Relaxed structures: Co3Pt2Ni3

In Co3Pt2Ni3, a fraction x of the Pt atoms was replaced by Pd. Every composition used one cell of 16 atoms with 4 of these sites, and the atoms and the lattice relaxed.

Co3Pt2Ni3 (Pmmm), spin-polarized, relaxed in r2SCAN (VASP):
{"group": "Pmmm", "cell": {"a": 3.556, "b": 3.709, "c": 7.306}, "sites": [["Co", "1e", 0, 0.5, 0], ["Co", "2t", 0.5, 0.5, 0.2454], ["Ni", "1b", 0.5, 0, 0], ["Ni", "1d", 0.5, 0, 0.5], ["Ni", "1g", 0, 0.5, 0.5], ["Pt", "2q", 0, 0, 0.2505]]}

Co6PdPt3Ni6 (Fmm2), spin-polarized, relaxed in PBEsol (VASP):
{"group": "Fmm2", "cell": {"a": 7.167, "b": 7.274, "c": 14.323}, "sites": [["Co", "8b", 0.25, 0.25, 0.1233], ["Co", "8b", 0.25, 0.25, 0.3768], ["Co", "8c", 0, 0.2497, 0.9999], ["Ni", "8c", 0, 0.2495, 0.7501], ["Ni", "8d", 0.2496, 0, 0.75], ["Ni", "8d", 0.2499, 0, 0.9999], ["Pd", "4a", 0, 0, 0.3752], ["Pt", "4a", 0, 0, 0.1254], ["Pt", "4a", 0, 0, 0.6242], ["Pt", "4a", 0, 0, 0.8752]]}

Co3PdPtNi3 (Fmmm), spin-polarized, relaxed in PBEsol (VASP):
{"group": "Fmmm", "cell": {"a": 7.159, "b": 7.276, "c": 14.292}, "sites": [["Co", "8c", 0, 0.25, 0.25], ["Co", "16j", 0.25, 0.25, 0.1268], ["Ni", "8d", 0.25, 0, 0.25], ["Ni", "8g", 0.2494, 0, 0], ["Ni", "8h", 0, 0.2492, 0], ["Pd", "8i", 0, 0, 0.3753], ["Pt", "8i", 0, 0, 0.1257]]}

Co6Pd3PtNi6 (Fmm2), spin-polarized, relaxed in PBEsol (VASP):
{"group": "Fmm2", "cell": {"a": 7.155, "b": 7.282, "c": 14.245}, "sites": [["Co", "8b", 0.25, 0.25, 0.1232], ["Co", "8b", 0.25, 0.25, 0.3769], ["Co", "8c", 0, 0.2498, 0.9998], ["Ni", "8c", 0, 0.2497, 0.2501], ["Ni", "8d", 0.2498, 0, 0.2501], ["Ni", "8d", 0.2499, 0, 0.4999], ["Pd", "4a", 0, 0, 0.3756], ["Pd", "4a", 0, 0, 0.6249], ["Pd", "4a", 0, 0, 0.8747], ["Pt", "4a", 0, 0, 0.1248]]}

Co3Pd2Ni3 (Pmmm), spin-polarized, relaxed in r2SCAN (VASP):
{"group": "Pmmm", "cell": {"a": 3.677, "b": 3.721, "c": 6.979}, "sites": [["Co", "1e", 0, 0.5, 0], ["Co", "2t", 0.5, 0.5, 0.2447], ["Ni", "1b", 0.5, 0, 0], ["Ni", "1d", 0.5, 0, 0.5], ["Ni", "1g", 0, 0.5, 0.5], ["Pd", "2q", 0, 0, 0.2503]]}

Co3Pd2Ni3 (Pmmm), spin-polarized, relaxed in PBEsol (VASP):
{"group": "Pmmm", "cell": {"a": 3.575, "b": 3.644, "c": 7.1}, "sites": [["Co", "1f", 0.5, 0.5, 0], ["Co", "2r", 0, 0.5, 0.2464], ["Ni", "1a", 0, 0, 0], ["Ni", "1c", 0, 0, 0.5], ["Ni", "1h", 0.5, 0.5, 0.5], ["Pd", "2s", 0.5, 0, 0.2498]]}
